TiNb4Mo (F-43m)

This crystal was modelled from TiV4W (F-43m) by replacing W by Mo, then replacing V by Nb.

Method
We optimised the atoms and lattice with plane-wave r2SCAN in our DFT code, keeping the symmetry. We then ran RPA@r2SCAN (VASP) on the result. For comparison we relaxed it with the hybrid HSE06 (our DFT code) and PBEsol (our DFT code).

Computing times, on virtual CPUs of a shared AMD EPYC server
Method | k-points | One run
r2SCAN (our DFT code) | 9×9×9 | 41 s on 1 CPU
PBEsol (our DFT code) | 9×9×9 | 25 s on 1 CPU
TPSS (VASP) | 9×9×9 | not given
HSE06 (our DFT code) | 7×7×7 | 54 s on 4 CPUs
RPA@r2SCAN (VASP) | n/a | not given
One run is the wall time to compute the 6-atom cell from scratch, at fixed geometry with those k-points, plus any analysis of its bands, orbitals and charges, which differs between methods. The RPA's time for a cell covers about twenty starts of its program, on the primitive cell and several k-meshes, which count as one run.

The RPA's numerical error is about 5 meV per atom in a crystal with a clear gap and 15 in one without, or at times three times that, so it doesn't resolve smaller differences. HSE06 tends to make a metal's bands too wide and its moments too large, so a GGA is often nearer to measurement. The density of states is a broadened average over interpolated bands, and can be 20% or more from the value at the Fermi level itself.

Properties
Formation energy (eV/atom): r2SCAN gives 0.257, PBEsol gives 0.268, RPA@r2SCAN gives 0.256
Volume per atom (Å³): r2SCAN gives 18.15, HSE06 gives 17.89, PBEsol gives 17.73
Bulk modulus (GPa): r2SCAN gives 171, HSE06 gives 181, PBEsol gives 176
Density of states at E_F (states/eV per atom): r2SCAN gives 1.03, HSE06 gives 0.86, PBEsol gives 1.07
Shear modulus (GPa): r2SCAN gives 47, HSE06 gives 41, PBEsol gives 49
Debye temperature from elasticity (K): r2SCAN gives 311, HSE06 gives 292, PBEsol gives 318
Highest phonon at Γ (cm⁻¹): HSE06 gives 357, PBEsol gives 363

It has no band gap in r2SCAN. It has none in HSE06 either.

Stability
At 0 K, PBEsol finds no imaginary vibration at the zone centre. In r2SCAN it is unstable against its elements.

Structure
The crystal is cubic (F-43m). Its primitive cell in POSCAR format:
TiNb4Mo
1.0
0 3.7904 3.7904
3.7904 0 3.7904
3.7904 3.7904 0
Ti Nb Mo
1 4 1
Direct
0 0 0
0.375 0.8751 0.375
0.375 0.375 0.8751
0.375 0.375 0.375
0.8751 0.375 0.375
0.75 0.75 0.75